Tetragonal Sr5Ag from first principles

The starting structure is a calculated one from the Alexandria database (agm003195401).

The geometry is from r2SCAN (our DFT code, 500 eV cutoff) under symmetry constraints. Values from the hybrid HSE06 (our DFT code), PBEsol (our DFT code) and the machine-learned potential PET-MAD-S 1.6 follow a separate relaxation.

Computing times, on virtual CPUs of a shared AMD EPYC server
Method | k-points | One run
r2SCAN (our DFT code) | 10×10×3 | 51 s on 1 CPU
r2SCAN (VASP) | 10×10×3 | not given
PBEsol (our DFT code) | 10×10×3 | 33 s on 1 CPU
r2SCAN+SOC (our DFT code) | 10×10×3 | 58 s on 2 CPUs
TM (VASP) | 10×10×3 | not given
HISS (our DFT code) | 8×8×3 | 54 s on 6 CPUs
HSE06 (our DFT code) | 8×8×3 | 41 s on 6 CPUs
PET-MAD-S 1.6 | n/a | under 1 s on 1 CPU
One run is the wall time to compute the 6-atom cell from scratch, at fixed geometry with those k-points, plus any analysis of its bands, orbitals and charges, which differs between methods.

HSE06 tends to make a metal's bands too wide and its moments too large, so a GGA is often nearer to measurement. The density of states is a broadened average over interpolated bands, and can be 20% or more from the value at the Fermi level itself.

data_Sr5Ag
_symmetry_space_group_name_H-M 'P4/mmm'
_symmetry_Int_Tables_number 123
_cell_length_a 4.089
_cell_length_b 4.089
_cell_length_c 16.69
_cell_angle_alpha 90
_cell_angle_beta 90
_cell_angle_gamma 90
loop_
_atom_site_label
_atom_site_fract_x
_atom_site_fract_y
_atom_site_fract_z
Sr1 0 0 0
Sr2 0 0 0.3892
Sr3 0.5 0.5 0.1937
Ag1 0.5 0.5 0.5

At 0 K, PBEsol finds no imaginary vibration at the zone centre.

Property | r2SCAN | HSE06 | PBEsol | PET-MAD-S 1.6
Formation energy (eV/atom) | −0.069 | −0.062 | −0.073 | −0.066
Volume per atom (Å³) | 46.52 | 47.71 | 43.34 | 46.39
Bulk modulus (GPa) | n/a | 14 | 16 | 14
Density of states at E_F (states/eV per atom) | 1.08 | 0.93 | 0.93 | n/a
Shear modulus (GPa) | n/a | 5 | 9 | 10
Debye temperature from elasticity (K) | n/a | 118 | 155 | 160
Highest phonon at Γ (cm⁻¹) | n/a | 105 | 117 | 109

It has no band gap in r2SCAN, and the states at the Fermi level are mainly Sr d and Sr p. It has none in HISS or HSE06 either. Local-orbital LDA in the program SIESTA disagrees on the volume per atom, giving 39.35 Å³.